Relaxed structures: ZnSnO3

Films of ZnSnO3 were cut with (001) or (100) faces. Each has the bulk's composition, and bare surfaces. Indices refer to the conventional cell of the ordered crystal (C2/m). The in-plane lattice was held at the bulk's, and all atoms relaxed.

The (100) surface of ZnSnO3 (C2/m), 12.6 Å film, relaxed in PBE (GPAW):
20
Lattice="3.2647 0 0 0 6.1591 0 0 0 23.7611" pbc="T T F"
O 1.632 1.814 6.576
O 1.632 4.435 6.555
Sn 0 3.129 6.913
Zn 1.632 0.041 7.559
O 0 0.009 8.637
O 0 3.14 8.888
Zn 1.632 3.146 9.91
Sn 0 0.155 10.638
O 1.632 1.408 10.856
O 1.632 4.88 10.95
O 0 6.064 12.812
O 0 3.377 12.905
Sn 1.632 4.63 13.123
Zn 0 1.639 13.851
O 1.632 1.645 14.873
O 1.632 4.776 15.124
Zn 0 4.744 16.202
Sn 1.632 1.656 16.848
O 0 0.35 17.206
O 0 2.971 17.185
